PtAu2Ga3 (C2)

PtAu2Ga3 was derived from AuGa (Amm2; itself made from Ga by substitution) by replacing 33.3% of the Au by Pt in an ordered pattern.

Structure relaxed by PBEsol in the program GPAW.

Computing times, on virtual CPUs of a shared server
Method | k-points | One run
PBEsol (GPAW) | 8×7×7 | 3 min on 2 CPUs
r2SCAN (GPAW) | 8×7×7 | 4.7 min on 4 CPUs
One run is the wall time to compute the 6-atom cell from scratch, at fixed geometry with those k-points, plus any analysis of its bands, orbitals and charges, which differs between methods.

The cell's proportions changed by 44% as it relaxed. The density of states is a broadened average over interpolated bands, and can be 20% or more from the value at the Fermi level itself. A review of the runs doubts the density of states, as the k-mesh, or the interpolation on it, may be too coarse.

Property | PBEsol
Formation energy (eV/atom) | −0.301
Volume per atom (Å³) | 17.55
Density of states within 0.4 eV of E_F (states/eV per atom) | 0.28

It has no band gap in PBEsol. The machine-learned potential PET-OMat-S has no result, as it relaxes the crystal to another structure.

data_PtAu2Ga3
_symmetry_space_group_name_H-M 'C2'
_symmetry_Int_Tables_number 5
_cell_length_a 7.122
_cell_length_b 5.924
_cell_length_c 4.995
_cell_angle_alpha 90
_cell_angle_beta 91.87
_cell_angle_gamma 90
loop_
_atom_site_label
_atom_site_fract_x
_atom_site_fract_y
_atom_site_fract_z
Ga1 0.2937 0.3223 0.1848
Ga2 0 0.2951 0.5
Pt1 0 0.13 0
Au1 0.1448 0.7152 0.3073